Relaxed structures: Co5Al3

In Co5Al3, a fraction x of the Al atoms was replaced by In. Every composition used one cell of 8 atoms with 3 of these sites, and the atoms and the lattice relaxed.

Co5Al2In (I4/mmm), spin-polarized, relaxed in PBEsol:
{"group": "I4/mmm", "cell": {"a": 5.784, "c": 5.757}, "sites": [["Al", "4c", 0, 0.5, 0], ["Co", "2a", 0, 0, 0], ["Co", "8f", 0.25, 0.25, 0.25], ["In", "2b", 0, 0, 0.5]]}

Co5Al2In (I4/mmm), spin-polarized, relaxed in HSE06 (doubtful):
{"group": "I4/mmm", "cell": {"a": 6.011, "c": 5.928}, "sites": [["Al", "4c", 0, 0.5, 0], ["Co", "2a", 0, 0, 0], ["Co", "8f", 0.25, 0.25, 0.25], ["In", "2b", 0, 0, 0.5]]}

Co5AlIn2 (I4/mmm), spin-polarized, relaxed in PBEsol:
{"group": "I4/mmm", "cell": {"a": 5.867, "c": 5.985}, "sites": [["Al", "2b", 0, 0, 0.5], ["Co", "2a", 0, 0, 0], ["Co", "8f", 0.25, 0.25, 0.25], ["In", "4c", 0, 0.5, 0]]}

Co5AlIn2 (I4/mmm), spin-polarized, relaxed in HSE06 (doubtful):
{"group": "I4/mmm", "cell": {"a": 6.105, "c": 6.272}, "sites": [["Al", "2b", 0, 0, 0.5], ["Co", "2a", 0, 0, 0], ["Co", "8f", 0.25, 0.25, 0.25], ["In", "4c", 0, 0.5, 0]]}

Co5In3 (Im-3m), spin-polarized, relaxed in PBEsol:
{"group": "Im-3m", "cell": {"a": 6.024}, "sites": [["Co", "2a", 0, 0, 0], ["Co", "8c", 0.25, 0.25, 0.25], ["In", "6b", 0, 0, 0.5]]}

Co5In3 (Im-3m), spin-polarized, relaxed in HSE06 (doubtful):
{"group": "Im-3m", "cell": {"a": 6.334}, "sites": [["Co", "2a", 0, 0, 0], ["Co", "8c", 0.25, 0.25, 0.25], ["In", "6b", 0, 0, 0.5]]}
